Ca4ZnO5 (I4/m)

Ca4ZnO5 was built from Mg4ZnO5 (I4/m; itself made from MgO by substitution) by replacing Mg by Ca.

How was it computed?
VASP relaxed the cell in PBE, with PBE PAW potentials (O, Ca_sv, Zn), a 520 eV cutoff, Gaussian smearing of 0.1 eV. That geometry also served for the hybrid HSE06@PBE (GPAW). A copy was also relaxed with the machine-learned potential MACE-MPA-0.

Computing times, on virtual CPUs of a shared server
Method | k-points | One run
PBE (VASP) | 8×8×8 | not given
HSE06@PBE (GPAW) | 4×4×4 | 11 min on 4 CPUs
MACE-MPA-0 | n/a | 1.5 s on 1 CPU
One run is the wall time to compute the 10-atom cell from scratch, at fixed geometry with those k-points, plus any analysis of its bands, orbitals and charges, which differs between methods.

Where are the atoms?
Tetragonal, I4/m (No. 87), with a = 7.476 Å, c = 4.785 Å
O 8h (0.094, 0.290, 0), 2b (0, 0, 1/2)
Ca 8h (0.399, 0.204, 0)
Zn 2a (0, 0, 0)

Ca has 6 O at 2.34 to 2.47 Å; Zn has 6 O at 2.28 to 2.39 Å.

What does the calculation predict?
Property | Method and value
Band gap (eV) | PBE gives 3.00, HSE06@PBE gives 4.55
Formation energy (eV/atom) | PBE gives −2.600, MACE-MPA-0 gives −2.731
Volume per atom (Å³) | PBE gives 13.37, MACE-MPA-0 gives 13.30
Bulk modulus (GPa) | MACE-MPA-0 gives 109
Harmonic-mean electron mass (m_e) | PBE gives 0.403

In PBE the valence edge is mainly O p; the conduction edge is mainly Zn s and O s.

What is known of its stability?
At 0 K, MACE-MPA-0 finds it unstable, with imaginary vibration at the zone centre (down to 131i cm⁻¹).